Computed properties of Mn2CuCoSnGe (P-6m2)

Mn2CuCoSnGe was modelled from Mn2CuCoGe2 (P-6m2; itself made from MnNiGe by substitution) by making a 1 + 1 superlattice of Ge and Sn (0001) planes.

How was it computed?
PBE: plane-wave DFT (VASP), gave the structure
PET-OMat-S: machine-learned potential, relaxed for itself
SCAN: meta-GGA DFT (VASP), at the PBE geometry

Computing times, on virtual CPUs of a shared server
Method | k-points | One run
PBE (VASP) | 10×10×7 | 2.2 min on 2 CPUs
SCAN (VASP) | 10×10×7 | 5.3 min on 4 CPUs
PET-OMat-S | n/a | under 1 s on 1 CPU
One run is the wall time to compute the 6-atom cell from scratch, at fixed geometry with those k-points, plus any analysis of its bands, orbitals and charges, which differs between methods.

The formation energy's elemental references include antiferromagnetic fcc Mn. Bulk Mn2CuCoSnGe (1 + 1 superlattice) was computed with parallel spins. At its relaxed geometry under PBE, one antiparallel start ends within 15 meV per magnetic atom, so the true order is left open.

Where are the atoms?
The crystal is hexagonal (P-6m2). Its primitive cell in POSCAR format:
Mn2CuCoSnGe
1.0
4.2547 0 0
-2.1273 3.6846 0
0 0 5.4293
Mn Co Cu Sn Ge
2 1 1 1 1
Direct
0.3333 0.6667 0.2384
0.3333 0.6667 0.7616
0.6667 0.3333 0
0 0 0.5
0.6667 0.3333 0.5
0 0 0

What does the calculation predict?
Property | Method and value
Formation energy (eV/atom) | PBE gives 0.024, PET-OMat-S gives −0.005
Spin moment per atom (μB) | PBE gives 1.09, SCAN gives 1.34
Volume per atom (Å³) | PBE gives 14.19, PET-OMat-S gives 14.16
Bulk modulus (GPa) | PET-OMat-S gives 106

It has no band gap in PBE, and the states at the Fermi level are mainly Mn d and Co d.

What is known of its stability?
At 0 K, PET-OMat-S finds it unstable, with imaginary vibration at the zone centre (down to 40i cm⁻¹). In PBE it is unstable against its elements.